Relaxed structures: Sn2PtS3Se3

Sheets with different numbers of (001) layers were taken from layered Sn2PtS3Se3, stacked as in the bulk. Indices refer to the conventional cell of the ordered crystal (Cm). Each sheet stands free in vacuum, and its atoms and in-plane lattice relaxed.

A sheet of Sn2PtS3Se3 (Cm), 1 layer, relaxed in rVV10:
9
Lattice="9.9054 -0.004 0 -0.7126 3.693 0 0 0 16.2666" pbc="T T F"
Se 8.348 1.611 6.517
S 2.165 0.418 6.671
S 5.05 2.89 6.869
Pt 6.365 1.228 8.117
Sn 9.185 3.688 8.075
Sn 2.837 2.463 8.204
S 6.947 3.256 9.368
Se 4.422 0.853 9.74
Se 0.645 2.04 9.796

A sheet of Sn2PtS3Se3 (Cm), 2 layers, relaxed in rVV10:
18
Lattice="9.9452 -0.0025 0 -0.7148 3.7048 0 0 0 21.9949" pbc="T T F"
Se 8.366 1.614 6.477
S 2.188 0.422 6.645
S 5.073 2.9 6.854
Sn 9.218 3.7 8.017
Pt 6.392 1.233 8.099
Sn 2.859 2.473 8.179
S 6.978 3.268 9.339
Se 4.45 0.859 9.724
Se 0.641 2.045 9.732
Se 8.381 1.617 12.261
S 2.223 0.429 12.452
S 5.095 2.904 12.634
Sn 0.012 0.002 13.817
Pt 6.414 1.238 13.875
Sn 2.886 2.478 13.993
S 7.007 3.273 15.114
Se 4.474 0.863 15.517
Se 0.659 2.048 15.538
